Relaxed structures: NbSeTe

In NbSeTe, every Nb atom was replaced by V, Ta or W. Each began in the structure of NbSeTe, and the atoms and the lattice relaxed within its symmetry.

NbSeTe (P3m1), relaxed in PBE+D3(BJ) (GPAW):
{"group": "P3m1", "cell": {"a": 3.517, "c": 25.569}, "sites": [["Nb", "1a", 0, 0, 0.1121], ["Nb", "1a", 0, 0, 0.3727], ["Nb", "1c", "2/3", "1/3", 0.6244], ["Nb", "1c", "2/3", "1/3", 0.8734], ["Se", "1a", 0, 0, 0.8097], ["Se", "1a", 0, 0, 0.9382], ["Se", "1b", "1/3", "2/3", 0.0486], ["Se", "1b", "1/3", "2/3", 0.5613], ["Te", "1b", "1/3", "2/3", 0.1857], ["Te", "1b", "1/3", "2/3", 0.6988], ["Te", "1c", "2/3", "1/3", 0.3], ["Te", "1c", "2/3", "1/3", 0.4471]]}

VSeTe (P3m1), spin-polarized, relaxed in PBE+D3(BJ) (GPAW):
{"group": "P3m1", "cell": {"a": 3.425, "c": 25.249}, "sites": [["Se", "1a", 0, 0, 0.8121], ["Se", "1a", 0, 0, 0.9348], ["Se", "1b", "1/3", "2/3", 0.0474], ["Se", "1b", "1/3", "2/3", 0.5656], ["Te", "1b", "1/3", "2/3", 0.1787], ["Te", "1b", "1/3", "2/3", 0.6966], ["Te", "1c", "2/3", "1/3", 0.3069], ["Te", "1c", "2/3", "1/3", 0.4478], ["V", "1a", 0, 0, 0.1067], ["V", "1a", 0, 0, 0.3772], ["V", "1c", "2/3", "1/3", 0.625], ["V", "1c", "2/3", "1/3", 0.8731]]}

TaSeTe (P3m1), relaxed in PBE+D3(BJ) (GPAW):
{"group": "P3m1", "cell": {"a": 3.524, "c": 25.874}, "sites": [["Se", "1a", 0, 0, 0.8111], ["Se", "1a", 0, 0, 0.9384], ["Se", "1b", "1/3", "2/3", 0.0494], ["Se", "1b", "1/3", "2/3", 0.5612], ["Ta", "1a", 0, 0, 0.1119], ["Ta", "1a", 0, 0, 0.3728], ["Ta", "1c", "2/3", "1/3", 0.6235], ["Ta", "1c", "2/3", "1/3", 0.8744], ["Te", "1b", "1/3", "2/3", 0.185], ["Te", "1b", "1/3", "2/3", 0.6971], ["Te", "1c", "2/3", "1/3", 0.3009], ["Te", "1c", "2/3", "1/3", 0.4462]]}

WSeTe (P3m1), relaxed in PBE+D3(BJ) (GPAW):
{"group": "P3m1", "cell": {"a": 3.388, "c": 26.846}, "sites": [["Se", "1a", 0, 0, 0.8149], ["Se", "1a", 0, 0, 0.9374], ["Se", "1b", "1/3", "2/3", 0.047], ["Se", "1b", "1/3", "2/3", 0.5629], ["Te", "1b", "1/3", "2/3", 0.1777], ["Te", "1b", "1/3", "2/3", 0.6935], ["Te", "1c", "2/3", "1/3", 0.3075], ["Te", "1c", "2/3", "1/3", 0.4466], ["W", "1a", 0, 0, 0.1078], ["W", "1a", 0, 0, 0.377], ["W", "1c", "2/3", "1/3", 0.6237], ["W", "1c", "2/3", "1/3", 0.8761]]}

VSeTe (P3m1), held on the lattice of NbSeTe, spin-polarized, relaxed in PBE+D3(BJ) (GPAW):
{"group": "P3m1", "cell": {"a": 3.517, "c": 25.571}, "sites": [["Se", "1a", 0, 0, 0.813], ["Se", "1a", 0, 0, 0.9331], ["Se", "1b", "1/3", "2/3", 0.049], ["Se", "1b", "1/3", "2/3", 0.5671], ["Te", "1b", "1/3", "2/3", 0.1773], ["Te", "1b", "1/3", "2/3", 0.6951], ["Te", "1c", "2/3", "1/3", 0.3089], ["Te", "1c", "2/3", "1/3", 0.4463], ["V", "1a", 0, 0, 0.1067], ["V", "1a", 0, 0, 0.3776], ["V", "1c", "2/3", "1/3", 0.6249], ["V", "1c", "2/3", "1/3", 0.8729]]}
